CaSn2ZnO4 (I4mm)

CaSn2ZnO4 was derived from MgSn2ZnO4 (I4mm; itself made from SnO by substitution) by replacing Mg by Ca.

Structure relaxed by PBE+D3(BJ) in the program VASP.

Computing times, on virtual CPUs of a shared server
Method | k-points | One run
PBE+D3(BJ) (VASP) | 9×9×9 | 3.7 min on 2 CPUs
One run is the wall time to compute the 8-atom cell from scratch, at fixed geometry with those k-points, plus any analysis of its bands, orbitals and charges, which differs between methods.

A machine-learned potential finds that this structure, once disturbed, distorts and gains at least 15 meV per atom. In PBE+D3(BJ), the valence edge lies off the points of symmetry and was only roughly located, which at times puts the hole mass 10% or more off.

Tetragonal, I4mm (No. 107), with a = 5.558 Å, c = 9.122 Å
O 8c (0.254, 0.254, 0.256)
Ca 2a (0, 0, 0.376)
Zn 2a (0, 0, 0.814)
Sn 4b (0, 1/2, 0.143)

Ca has 4 O at 2.28 Å; Zn has 4 O at 2.00 Å; Sn has 4 O at 2.22 Å.

Property | PBE+D3(BJ)
Band gap (eV) | 1.59
Formation energy (eV/atom) | −1.620
Volume per atom (Å³) | 17.61
Harmonic-mean electron mass (m_e) | 0.363
Harmonic-mean hole mass (m_e) | 1.38

In PBE+D3(BJ) the gap is indirect; the valence edge is mainly O p and Sn s.